Relaxed structures: MgPb2SnSe4

In MgPb2SnSe4, one Se atom in 16 (next to 1 Mg, 3 Pb and 2 Sn) was replaced by Cl or Br. All runs used one cell of 32 atoms, in which the atoms and the lattice relaxed.

MgPb2SnSe4 (P-1), relaxed in r2SCAN:
{"group": "P-1", "cell": {"a": 4.209, "b": 7.342, "c": 7.351, "alpha": 99.89, "beta": 106.63, "gamma": 90.01}, "sites": [["Mg", "1a", 0, 0, 0], ["Pb", "2i", 0.2513, 0.7556, 0.5025], ["Se", "2i", 0.1164, 0.3531, 0.2333], ["Se", "2i", 0.389, 0.113, 0.7787], ["Sn", "1e", 0.5, 0.5, 0]]}

MgPb2SnSe4 (P-1), relaxed in PBEsol:
{"group": "P-1", "cell": {"a": 4.172, "b": 7.255, "c": 7.268, "alpha": 99.75, "beta": 106.68, "gamma": 90.02}, "sites": [["Mg", "1a", 0, 0, 0], ["Pb", "2i", 0.2493, 0.7538, 0.4983], ["Se", "2i", 0.1171, 0.3553, 0.2349], ["Se", "2i", 0.3888, 0.1137, 0.7787], ["Sn", "1e", 0.5, 0.5, 0]]}

Cl substituting for Se (next to 1 Mg, 3 Pb and 2 Sn) in MgPb2SnSe4 (P-1), 1 in 16, relaxed in r2SCAN:
32
Lattice="-7.0757 -6.2406 0.1049 -5.6669 2.064 -7.2285 1.3984 -8.3254 -7.3596" pbc="T T T"
Se -5.991 -8.37 -13.742
Pb -8.075 -10.32 -12.806
Cl -3.099 -6.255 -12.411
Se -10.197 -8.343 -11.903
Sn -5.016 -8.39 -10.8
Sn -5.049 -4.135 -10.71
Se -6.778 -10.35 -9.836
Se -6.87 -6.263 -9.748
Pb -1.774 -6.274 -9.073
Pb -8.887 -8.345 -8.987
Pb -8.895 -4.189 -8.944
Se -3.999 -4.169 -8.05
Se -3.929 -8.339 -8.043
Se -11.047 -6.277 -7.974
Mg -5.664 -10.441 -7.235
Mg -5.689 -6.241 -7.208
Mg -5.667 -2.092 -7.184
Se -0.348 -6.244 -6.632
Se -7.402 -8.304 -6.405
Se -7.402 -4.157 -6.384
Pb -2.488 -8.332 -5.439
Pb -9.471 -6.348 -5.447
Pb -2.482 -4.189 -5.442
Se -4.506 -6.251 -4.672
Se -4.489 -2.084 -4.65
Sn -6.34 -8.336 -3.573
Sn -6.348 -4.164 -3.58
Se -1.14 -4.213 -2.587
Se -8.245 -6.233 -2.478
Pb -3.208 -2.037 -1.73
Se -5.347 -4.129 -0.745
Mg -7.07 -6.208 0.033

Cl substituting for Se (next to 1 Mg, 3 Pb and 2 Sn) in MgPb2SnSe4 (P-1), 1 in 16, relaxed in PBEsol:
32
Lattice="-7.0102 -6.1868 0.0727 -5.6473 2.0477 -7.1382 1.3524 -8.252 -7.2331" pbc="T T T"
Se -6.002 -8.289 -13.532
Pb -8.044 -10.251 -12.603
Cl -3.15 -6.201 -12.114
Se -10.152 -8.286 -11.74
Sn -5.022 -8.311 -10.691
Sn -5.041 -4.086 -10.66
Se -6.791 -10.283 -9.702
Se -6.838 -6.205 -9.662
Pb -8.863 -8.257 -8.893
Pb -1.827 -6.208 -8.925
Pb -8.863 -4.149 -8.866
Se -3.963 -4.139 -7.97
Se -3.931 -8.265 -7.947
Se -10.976 -6.208 -7.885
Mg -5.64 -10.338 -7.145
Mg -5.655 -6.188 -7.133
Mg -5.643 -2.079 -7.116
Se -0.372 -6.196 -6.466
Se -7.362 -8.234 -6.319
Se -7.353 -4.126 -6.311
Pb -2.472 -8.261 -5.361
Pb -9.389 -6.274 -5.373
Pb -2.475 -4.134 -5.378
Se -4.48 -6.192 -4.6
Se -4.472 -2.055 -4.581
Sn -6.311 -8.251 -3.533
Sn -6.312 -4.13 -3.544
Se -1.151 -4.155 -2.558
Se -8.179 -6.186 -2.481
Pb -3.207 -2.035 -1.739
Se -5.299 -4.113 -0.752
Mg -7.004 -6.168 0.024

Br substituting for Se (next to 1 Mg, 3 Pb and 2 Sn) in MgPb2SnSe4 (P-1), 1 in 16, relaxed in r2SCAN:
32
Lattice="-7.0966 -6.2502 0.105 -5.6817 2.0647 -7.2386 1.4031 -8.3393 -7.3739" pbc="T T T"
Se -5.991 -8.364 -13.801
Pb -8.062 -10.304 -12.847
Br -3.082 -6.269 -12.245
Se -10.211 -8.351 -11.924
Sn -5.07 -8.442 -10.779
Sn -5.09 -4.096 -10.732
Se -6.837 -10.404 -9.832
Se -6.878 -6.276 -9.788
Pb -8.908 -8.368 -9.007
Pb -1.76 -6.291 -9.036
Pb -8.927 -4.193 -8.959
Se -3.96 -8.359 -8.07
Se -4.012 -4.167 -8.076
Se -11.081 -6.268 -7.991
Mg -5.676 -10.472 -7.24
Mg -5.702 -6.253 -7.232
Mg -5.681 -2.087 -7.206
Se -0.31 -6.274 -6.603
Se -7.401 -8.336 -6.436
Se -7.421 -4.169 -6.405
Pb -9.464 -6.394 -5.472
Pb -2.506 -4.187 -5.459
Pb -2.49 -8.342 -5.449
Se -4.519 -6.26 -4.688
Se -4.499 -2.101 -4.676
Sn -6.352 -8.348 -3.582
Sn -6.36 -4.173 -3.608
Se -1.174 -4.187 -2.589
Se -8.288 -6.241 -2.512
Pb -3.218 -2.03 -1.744
Se -5.362 -4.157 -0.744
Mg -7.12 -6.221 -0.03

Br substituting for Se (next to 1 Mg, 3 Pb and 2 Sn) in MgPb2SnSe4 (P-1), 1 in 16, relaxed in PBEsol:
32
Lattice="-7.0262 -6.1979 0.073 -5.6598 2.0509 -7.1522 1.3556 -8.267 -7.2481" pbc="T T T"
Se -5.999 -8.276 -13.58
Pb -8.029 -10.236 -12.646
Br -3.124 -6.213 -11.991
Se -10.164 -8.296 -11.764
Sn -5.066 -8.363 -10.688
Sn -5.075 -4.054 -10.664
Se -6.839 -10.336 -9.712
Se -6.846 -6.216 -9.695
Pb -8.88 -8.277 -8.917
Pb -1.821 -6.225 -8.895
Pb -8.884 -4.154 -8.887
Se -3.955 -8.284 -7.97
Se -3.972 -4.14 -7.983
Se -11.001 -6.21 -7.912
Mg -5.649 -10.371 -7.157
Mg -5.667 -6.197 -7.153
Mg -5.655 -2.074 -7.132
Se -7.358 -8.271 -6.351
Se -0.346 -6.218 -6.443
Se -7.373 -4.133 -6.33
Pb -2.475 -8.273 -5.372
Pb -9.383 -6.322 -5.409
Pb -2.485 -4.14 -5.388
Se -4.492 -6.202 -4.613
Se -4.481 -2.065 -4.602
Sn -6.326 -4.139 -3.564
Sn -6.321 -8.268 -3.548
Se -1.179 -4.133 -2.552
Se -8.216 -6.194 -2.522
Pb -3.223 -2.027 -1.748
Se -5.311 -4.131 -0.756
Mg -7.054 -6.177 -0.055
